Relaxed structures: Mg4Sc3Ag

Films of Mg4Sc3Ag with (110) faces were cut to different thicknesses. Each has the bulk's composition, and bare surfaces. Indices refer to the conventional cell of the ordered crystal (P4/mmm). The in-plane lattice was held at the bulk's, and all atoms relaxed.

Mg4Sc3Ag (P4/mmm), relaxed in PBEsol:
{"group": "P4/mmm", "cell": {"a": 3.458, "c": 14.275}, "sites": [["Ag", "1b", 0, 0, 0.5], ["Mg", "2h", 0.5, 0.5, 0.1278], ["Mg", "2h", 0.5, 0.5, 0.3931], ["Sc", "1a", 0, 0, 0], ["Sc", "2g", 0, 0, 0.2548]]}

The (110) surface of Mg4Sc3Ag (P4/mmm), 4.9 Å film, relaxed in r2SCAN:
16
Lattice="14.3699 0 0 0 4.9417 0 0 0 15.4608" pbc="T T F"
Mg 1.741 0 6.022
Mg 12.629 0 6.022
Mg 5.597 0 6.525
Mg 8.773 0 6.525
Ag 7.185 2.471 6.635
Sc 3.454 2.471 6.822
Sc 10.916 2.471 6.822
Sc 0 2.471 6.895
Sc 0 0 8.566
Sc 3.454 0 8.639
Sc 10.916 0 8.639
Ag 7.185 0 8.826
Mg 5.597 2.471 8.936
Mg 8.773 2.471 8.936
Mg 1.741 2.471 9.439
Mg 12.629 2.471 9.439

The (110) surface of Mg4Sc3Ag (P4/mmm), 4.9 Å film, relaxed in PBEsol:
16
Lattice="14.2746 0 0 0 4.8905 0 0 0 15.4608" pbc="T T F"
Mg 1.787 0 6.109
Mg 12.487 0 6.109
Mg 5.578 0 6.409
Mg 8.697 0 6.409
Ag 7.137 2.445 6.713
Sc 3.546 2.445 6.832
Sc 10.729 2.445 6.832
Sc 0 2.445 6.897
Sc 0 0 8.563
Sc 3.546 0 8.629
Sc 10.729 0 8.629
Ag 7.137 0 8.748
Mg 5.578 2.445 9.051
Mg 8.697 2.445 9.051
Mg 1.787 2.445 9.351
Mg 12.487 2.445 9.351

The (110) surface of Mg4Sc3Ag (P4/mmm), 7.4 Å film, relaxed in r2SCAN:
24
Lattice="14.3699 0 0 0 4.9417 0 0 0 17.9215" pbc="T T F"
Mg 1.847 0 6.429
Mg 12.523 0 6.429
Mg 5.673 0 6.538
Mg 8.697 0 6.538
Sc 0 2.471 6.556
Sc 3.692 2.471 6.59
Ag 7.185 2.471 6.635
Sc 10.678 2.471 6.59
Sc 0 0 8.961
Sc 3.647 0 8.961
Ag 7.185 0 8.961
Sc 10.723 0 8.961
Mg 1.818 2.471 8.961
Mg 5.643 2.471 8.961
Mg 8.727 2.471 8.961
Mg 12.552 2.471 8.961
Sc 3.692 2.471 11.332
Ag 7.185 2.471 11.287
Sc 10.678 2.471 11.332
Mg 5.673 0 11.383
Mg 8.697 0 11.383
Sc 0 2.471 11.365
Mg 1.847 0 11.493
Mg 12.523 0 11.493

The (110) surface of Mg4Sc3Ag (P4/mmm), 7.4 Å film, relaxed in PBEsol:
24
Lattice="14.2746 0 0 0 4.8905 0 0 0 17.9215" pbc="T T F"
Mg 1.841 0 6.456
Mg 5.629 0 6.533
Mg 8.646 0 6.533
Mg 12.434 0 6.456
Sc 0 2.445 6.61
Sc 3.677 2.445 6.63
Ag 7.137 2.445 6.648
Sc 10.597 2.445 6.63
Sc 0 0 8.961
Sc 3.638 0 8.961
Ag 7.137 0 8.961
Sc 10.637 0 8.961
Mg 1.818 2.445 8.961
Mg 5.61 2.445 8.961
Mg 8.665 2.445 8.961
Mg 12.457 2.445 8.961
Sc 0 2.445 11.311
Sc 3.677 2.445 11.291
Ag 7.137 2.445 11.273
Sc 10.597 2.445 11.291
Mg 5.629 0 11.388
Mg 8.646 0 11.388
Mg 1.841 0 11.465
Mg 12.434 0 11.465

The (110) surface of Mg4Sc3Ag (P4/mmm), 9.8 Å film, relaxed in r2SCAN:
32
Lattice="14.3699 0 0 0 4.9417 0 0 0 20.3823" pbc="T T F"
Mg 1.881 0 6.343
Mg 12.489 0 6.343
Mg 5.69 0 6.568
Mg 8.68 0 6.568
Sc 0 2.471 6.554
Sc 3.723 2.471 6.599
Sc 10.647 2.471 6.599
Ag 7.185 2.471 6.679
Sc 0 0 8.83
Sc 3.634 0 8.872
Sc 10.736 0 8.872
Ag 7.185 0 9.029
Mg 1.803 2.471 9.015
Mg 5.625 2.471 9.003
Mg 8.745 2.471 9.003
Mg 12.567 2.471 9.015
Mg 1.803 0 11.367
Mg 5.625 0 11.379
Mg 8.745 0 11.379
Mg 12.567 0 11.367
Ag 7.185 2.471 11.353
Sc 3.634 2.471 11.51
Sc 10.736 2.471 11.51
Sc 0 2.471 11.552
Ag 7.185 0 13.703
Sc 0 0 13.828
Sc 3.723 0 13.783
Sc 10.647 0 13.783
Mg 5.69 2.471 13.815
Mg 8.68 2.471 13.815
Mg 1.881 2.471 14.039
Mg 12.489 2.471 14.039

The (110) surface of Mg4Sc3Ag (P4/mmm), 9.8 Å film, relaxed in PBEsol:
32
Lattice="14.2746 0 0 0 4.8905 0 0 0 20.3823" pbc="T T F"
Mg 1.868 0 6.338
Mg 12.407 0 6.338
Mg 5.638 0 6.541
Mg 8.636 0 6.541
Sc 0 2.445 6.637
Sc 3.699 2.445 6.666
Ag 7.137 2.445 6.743
Sc 10.576 2.445 6.666
Sc 0 0 8.808
Sc 3.612 0 8.85
Sc 10.662 0 8.85
Ag 7.137 0 8.971
Mg 1.797 2.445 9.059
Mg 5.585 2.445 9.054
Mg 8.69 2.445 9.054
Mg 12.477 2.445 9.059
Mg 1.797 0 11.323
Mg 5.585 0 11.329
Mg 8.69 0 11.329
Mg 12.477 0 11.323
Ag 7.137 2.445 11.411
Sc 3.612 2.445 11.532
Sc 10.662 2.445 11.532
Sc 0 2.445 11.574
Ag 7.137 0 13.639
Sc 0 0 13.745
Sc 3.699 0 13.717
Sc 10.576 0 13.717
Mg 5.638 2.445 13.842
Mg 8.636 2.445 13.842
Mg 1.868 2.445 14.044
Mg 12.407 2.445 14.044

The (110) surface of Mg4Sc3Ag (P4/mmm), 12.3 Å film, relaxed in r2SCAN:
40
Lattice="14.3699 0 0 0 4.9417 0 0 0 22.843" pbc="T T F"
Mg 1.899 0 6.335
Mg 12.471 0 6.335
Sc 0 2.471 6.496
Mg 5.7 0 6.588
Mg 8.67 0 6.588
Sc 3.743 2.471 6.598
Sc 10.627 2.471 6.598
Ag 7.185 2.471 6.691
Sc 0 0 8.801
Sc 3.623 0 8.894
Sc 10.747 0 8.894
Mg 1.799 2.471 8.942
Mg 12.571 2.471 8.942
Mg 5.639 2.471 9.029
Mg 8.731 2.471 9.029
Ag 7.185 0 9.065
Mg 1.777 0 11.422
Mg 5.612 0 11.422
Mg 8.758 0 11.422
Mg 12.593 0 11.422
Sc 0 2.471 11.422
Sc 3.597 2.471 11.422
Ag 7.185 2.471 11.422
Sc 10.773 2.471 11.422
Ag 7.185 0 13.778
Mg 5.639 2.471 13.814
Mg 8.731 2.471 13.814
Sc 3.623 0 13.949
Sc 10.747 0 13.949
Mg 1.799 2.471 13.901
Mg 12.571 2.471 13.901
Sc 0 0 14.042
Sc 3.743 2.471 16.245
Ag 7.185 2.471 16.152
Sc 10.627 2.471 16.245
Mg 5.7 0 16.255
Mg 8.67 0 16.255
Sc 0 2.471 16.347
Mg 1.899 0 16.508
Mg 12.471 0 16.508

The (110) surface of Mg4Sc3Ag (P4/mmm), 12.3 Å film, relaxed in PBEsol:
40
Lattice="14.2746 0 0 0 4.8905 0 0 0 22.843" pbc="T T F"
Mg 1.887 0 6.37
Mg 12.388 0 6.37
Mg 5.649 0 6.598
Mg 8.625 0 6.598
Sc 0 2.445 6.578
Sc 3.717 2.445 6.67
Ag 7.137 2.445 6.748
Sc 10.557 2.445 6.67
Sc 0 0 8.817
Sc 3.601 0 8.909
Sc 10.674 0 8.909
Mg 1.791 2.445 8.983
Mg 12.484 2.445 8.983
Ag 7.137 0 9.057
Mg 5.596 2.445 9.063
Mg 8.679 2.445 9.063
Mg 1.77 0 11.422
Mg 5.574 0 11.422
Mg 8.701 0 11.422
Mg 12.505 0 11.422
Sc 0 2.445 11.422
Sc 3.578 2.445 11.422
Ag 7.137 2.445 11.422
Sc 10.697 2.445 11.422
Ag 7.137 0 13.786
Mg 5.596 2.445 13.78
Mg 8.679 2.445 13.78
Sc 3.601 0 13.934
Sc 10.674 0 13.934
Mg 1.791 2.445 13.86
Mg 12.484 2.445 13.86
Sc 0 0 14.026
Ag 7.137 2.445 16.095
Mg 5.649 0 16.245
Mg 8.625 0 16.245
Sc 3.717 2.445 16.173
Sc 10.557 2.445 16.173
Sc 0 2.445 16.265
Mg 1.887 0 16.473
Mg 12.388 0 16.473
